Relaxed structures: SbGaNP

A uniaxial stress strained SbGaNP along [001]. Positive strain is tensile. Indices refer to the conventional cell of the ordered crystal (Pm). The atoms and the rest of the lattice relaxed, so that the only stress is the imposed one.

SbGaNP (Pm), relaxed in PBEsol:
{"group": "Pm", "cell": {"a": 5.979, "b": 3.549, "c": 7.001, "beta": 93.97}, "sites": [["Ga", "1a", 0.4782, 0, 0.3639], ["Ga", "1b", 0.071, 0.5, 0.1765], ["N", "1a", 0.1765, 0, 0.2747], ["N", "1a", 0.5564, 0, 0.6526], ["P", "1b", 0.074, 0.5, 0.8345], ["P", "1b", 0.7068, 0.5, 0.2903], ["Sb", "1a", 0.9282, 0, 0.5795], ["Sb", "1b", 0.509, 0.5, 0.8281]]}

SbGaNP (Pm), -0.75% uniaxial strain along [001], relaxed in PBEsol:
{"group": "Pm", "cell": {"a": 6.0, "b": 3.553, "c": 6.948, "beta": 93.94}, "sites": [["Ga", "1a", 0.4781, 0, 0.3639], ["Ga", "1b", 0.0708, 0.5, 0.1771], ["N", "1a", 0.1761, 0, 0.2769], ["N", "1a", 0.5567, 0, 0.6537], ["P", "1b", 0.0758, 0.5, 0.8335], ["P", "1b", 0.7052, 0.5, 0.2874], ["Sb", "1a", 0.9278, 0, 0.5785], ["Sb", "1b", 0.5094, 0.5, 0.8291]]}

SbGaNP (Pm), +0.75% uniaxial strain along [001], relaxed in PBEsol:
{"group": "Pm", "cell": {"a": 5.959, "b": 3.545, "c": 7.053, "beta": 93.93}, "sites": [["Ga", "1a", 0.4784, 0, 0.3638], ["Ga", "1b", 0.0714, 0.5, 0.1758], ["N", "1a", 0.1774, 0, 0.2721], ["N", "1a", 0.5557, 0, 0.6516], ["P", "1b", 0.0718, 0.5, 0.8353], ["P", "1b", 0.7088, 0.5, 0.2937], ["Sb", "1a", 0.9285, 0, 0.5806], ["Sb", "1b", 0.508, 0.5, 0.827]]}

SbGaNP (Pm), +1.5% uniaxial strain along [001], relaxed in PBEsol:
{"group": "Pm", "cell": {"a": 5.938, "b": 3.542, "c": 7.106, "beta": 93.87}, "sites": [["Ga", "1a", 0.4787, 0, 0.3638], ["Ga", "1b", 0.0718, 0.5, 0.1752], ["N", "1a", 0.1785, 0, 0.2692], ["N", "1a", 0.5549, 0, 0.6506], ["P", "1b", 0.0693, 0.5, 0.836], ["P", "1b", 0.7111, 0.5, 0.2975], ["Sb", "1a", 0.9287, 0, 0.5819], ["Sb", "1b", 0.5069, 0.5, 0.8259]]}

SbGaNP (Pm), +1.5% uniaxial strain along [001], other dimensions held, relaxed in PBEsol:
{"group": "Pm", "cell": {"a": 5.98, "b": 3.549, "c": 7.106, "beta": 94.02}, "sites": [["Ga", "1a", 0.4791, 0, 0.3629], ["Ga", "1b", 0.0717, 0.5, 0.1766], ["N", "1a", 0.179, 0, 0.2707], ["N", "1a", 0.5552, 0, 0.6501], ["P", "1b", 0.0708, 0.5, 0.8361], ["P", "1b", 0.7108, 0.5, 0.2963], ["Sb", "1a", 0.9274, 0, 0.5825], ["Sb", "1b", 0.5061, 0.5, 0.8247]]}
